Relaxed structures: Ni6Zn2Ge

The outermost plane of Ni on both faces of a (10-10) film of Ni6Zn2Ge was replaced by Pd, Pt or Au. The film has 18 atoms in its cell. They relaxed, at the in-plane lattice that an earlier step gave it.

A (10-10) film of Ni6Zn2Ge, about 12 Å thick (on the ordered crystal's own axes), relaxed in PBEsol:
18
Lattice="6.7601 0 0 0 2.5619 0 0 0 23.1396" pbc="T T F"
Zn 6.732 0 6.618
Ni 4.578 1.281 6.631
Ni 2.454 0 6.915
Ni 0.912 1.281 8.556
Ni 5.375 0 8.652
Ge 3.357 1.281 8.69
Ni 2.377 0 10.399
Zn 0.012 0 10.565
Ni 4.623 1.281 10.796
Ni 1.243 1.281 12.343
Zn 3.392 0 12.575
Ni 5.757 0 12.74
Ni 1.995 0 14.488
Ge 6.737 1.281 14.45
Ni 4.292 1.281 14.584
Ni 5.834 0 16.225
Zn 3.352 0 16.521
Ni 1.198 1.281 16.509

A (10-10) film of Ni6Zn2Ge, about 12 Å thick (on the ordered crystal's own axes), relaxed in r2SCAN:
18
Lattice="6.7601 0 0 0 2.5619 0 0 0 23.1396" pbc="T T F"
Zn 6.732 0 6.597
Ni 4.581 1.281 6.606
Ni 2.457 0 6.897
Ni 0.906 1.281 8.54
Ni 5.37 0 8.64
Ge 3.354 1.281 8.675
Ni 2.382 0 10.393
Zn 0.013 0 10.558
Ni 4.624 1.281 10.796
Ni 1.244 1.281 12.344
Zn 3.393 0 12.581
Ni 5.762 0 12.747
Ni 1.99 0 14.499
Ge 6.734 1.281 14.465
Ni 4.287 1.281 14.6
Ni 5.837 0 16.243
Zn 3.352 0 16.543
Ni 1.201 1.281 16.533

A (10-10) film of Ni6Zn2Ge, about 12 Å thick (on the ordered crystal's own axes), with Pd for the outermost Ni, relaxed in PBEsol:
18
Lattice="6.7601 0 0 0 2.5619 0 0 0 22.903" pbc="T T F"
Pd 4.585 1.281 6.287
Zn 0.035 0 6.486
Ni 2.4 0 6.834
Ni 5.385 0 8.52
Ni 0.905 1.281 8.467
Ge 3.374 1.281 8.571
Ni 2.366 0 10.277
Zn 6.758 0 10.453
Ni 4.612 1.281 10.674
Ni 1.232 1.281 12.229
Zn 3.378 0 12.45
Ni 5.746 0 12.626
Ge 6.755 1.281 14.332
Ni 2.005 0 14.383
Ni 4.285 1.281 14.436
Ni 5.78 0 16.069
Zn 3.415 0 16.416
Pd 1.205 1.281 16.616

A (10-10) film of Ni6Zn2Ge, about 12 Å thick (on the ordered crystal's own axes), with Pd for the outermost Ni, relaxed in r2SCAN:
18
Lattice="6.7601 0 0 0 2.5619 0 0 0 22.903" pbc="T T F"
Pd 4.594 1.281 6.238
Zn 0.043 0 6.465
Ni 2.406 0 6.824
Ni 5.379 0 8.502
Ni 0.899 1.281 8.454
Ge 3.373 1.281 8.56
Ni 2.366 0 10.273
Zn 6.753 0 10.444
Ni 4.607 1.281 10.674
Ni 1.227 1.281 12.229
Zn 3.373 0 12.459
Ni 5.746 0 12.63
Ge 6.753 1.281 14.343
Ni 1.999 0 14.401
Ni 4.279 1.281 14.449
Ni 5.786 0 16.079
Zn 3.423 0 16.438
Pd 1.214 1.281 16.665

A (10-10) film of Ni6Zn2Ge, about 12 Å thick (on the ordered crystal's own axes), with Pt for the outermost Ni, relaxed in PBEsol:
18
Lattice="6.7601 0 0 0 2.5619 0 0 0 22.903" pbc="T T F"
Pt 4.588 1.281 6.305
Zn 0.051 0 6.455
Ni 2.425 0 6.792
Ni 0.911 1.281 8.44
Ni 5.373 0 8.52
Ge 3.344 1.281 8.588
Ni 2.358 0 10.293
Zn 6.759 0 10.441
Ni 4.611 1.281 10.669
Ni 1.231 1.281 12.234
Zn 3.379 0 12.462
Ni 5.738 0 12.61
Ge 6.724 1.281 14.315
Ni 1.993 0 14.383
Ni 4.291 1.281 14.463
Ni 5.805 0 16.111
Zn 3.431 0 16.448
Pt 1.208 1.281 16.598

A (10-10) film of Ni6Zn2Ge, about 12 Å thick (on the ordered crystal's own axes), with Pt for the outermost Ni, relaxed in r2SCAN:
18
Lattice="6.7601 0 0 0 2.5619 0 0 0 22.903" pbc="T T F"
Pt 4.596 1.281 6.266
Zn 0.054 0 6.434
Ni 2.428 0 6.779
Ni 0.906 1.281 8.425
Ni 5.365 0 8.509
Ge 3.342 1.281 8.574
Ni 2.361 0 10.287
Zn 6.758 0 10.435
Ni 4.611 1.281 10.668
Ni 1.231 1.281 12.235
Zn 3.378 0 12.468
Ni 5.741 0 12.616
Ge 6.722 1.281 14.329
Ni 1.985 0 14.394
Ni 4.286 1.281 14.478
Ni 5.808 0 16.124
Zn 3.434 0 16.469
Pt 1.216 1.281 16.637

A (10-10) film of Ni6Zn2Ge, about 12 Å thick (on the ordered crystal's own axes), with Au for the outermost Ni, relaxed in PBEsol:
18
Lattice="6.7601 0 0 0 2.5619 0 0 0 22.903" pbc="T T F"
Au 4.637 1.281 6.002
Zn 0.131 0 6.437
Ni 2.495 0 6.836
Ni 0.894 1.281 8.437
Ni 5.357 0 8.452
Ge 3.345 1.281 8.629
Ni 2.304 0 10.315
Zn 6.699 0 10.412
Ni 4.558 1.281 10.682
Ni 1.178 1.281 12.221
Zn 3.319 0 12.491
Ni 5.684 0 12.588
Ge 6.725 1.281 14.274
Ni 1.977 0 14.451
Ni 4.274 1.281 14.466
Ni 5.875 0 16.067
Zn 3.511 0 16.466
Au 1.257 1.281 16.901

A (10-10) film of Ni6Zn2Ge, about 12 Å thick (on the ordered crystal's own axes), with Au for the outermost Ni, relaxed in r2SCAN:
18
Lattice="6.7601 0 0 0 2.5619 0 0 0 22.903" pbc="T T F"
Au 4.641 1.281 5.902
Zn 0.133 0 6.411
Ni 2.508 0 6.816
Ni 5.355 0 8.441
Ni 0.889 1.281 8.415
Ge 3.344 1.281 8.617
Ni 2.304 0 10.309
Zn 6.695 0 10.404
Ni 4.552 1.281 10.685
Ni 1.172 1.281 12.218
Zn 3.315 0 12.499
Ni 5.684 0 12.594
Ge 6.724 1.281 14.286
Ni 1.975 0 14.462
Ni 4.269 1.281 14.488
Ni 5.888 0 16.087
Zn 3.513 0 16.492
Au 1.261 1.281 17.001
